Relaxed structures: NbW3S6Se2

In NbW3S6Se2, a fraction x of the Nb atoms was replaced by Ta. Every composition used one cell of 24 atoms with 2 of these sites, and the atoms and the lattice relaxed.

NbW3S6Se2 (Amm2), relaxed in r2SCAN+D3(BJ):
{"group": "Amm2", "cell": {"a": 25.073, "b": 3.231, "c": 5.594}, "sites": [["Nb", "2b", 0.5, 0, 0.3332], ["S", "4c", 0.0614, 0, 0.6667], ["S", "4c", 0.1841, 0, 0.3333], ["S", "4c", 0.3069, 0, 0.3332], ["Se", "4c", 0.4304, 0, 0.6669], ["W", "2a", 0, 0, 0.3334], ["W", "4c", 0.2455, 0, 0.6666]]}

NbW3S6Se2 (Amm2), relaxed in rVV10:
{"group": "Amm2", "cell": {"a": 25.276, "b": 3.277, "c": 5.674}, "sites": [["Nb", "2b", 0.5, 0, 0.3331], ["S", "4c", 0.0619, 0, 0.6667], ["S", "4c", 0.1829, 0, 0.3333], ["S", "4c", 0.3066, 0, 0.3333], ["Se", "4c", 0.4295, 0, 0.6668], ["W", "2a", 0, 0, 0.3333], ["W", "4c", 0.2447, 0, 0.6667]]}

TaW3S6Se2 (P-6m2), relaxed in r2SCAN+D3(BJ):
{"group": "P-6m2", "cell": {"a": 3.233, "c": 25.058}, "sites": [["S", "2g", 0, 0, 0.0614], ["S", "2h", "1/3", "2/3", 0.1842], ["S", "2h", "1/3", "2/3", 0.307], ["Se", "2g", 0, 0, 0.4308], ["Ta", "1d", "1/3", "2/3", 0.5], ["W", "1c", "1/3", "2/3", 0], ["W", "2g", 0, 0, 0.2456]]}

TaW3S6Se2 (started in P-6m2), relaxed in rVV10:
{"group": "Amm2", "cell": {"a": 25.242, "b": 3.28, "c": 5.68}, "sites": [["S", "4c", 0.0619, 0, 0.6668], ["S", "4c", 0.183, 0, 0.3333], ["S", "4c", 0.3068, 0, 0.3333], ["Se", "4c", 0.4299, 0, 0.6666], ["Ta", "2b", 0.5, 0, 0.3332], ["W", "2a", 0, 0, 0.3334], ["W", "4c", 0.2449, 0, 0.6667]]}
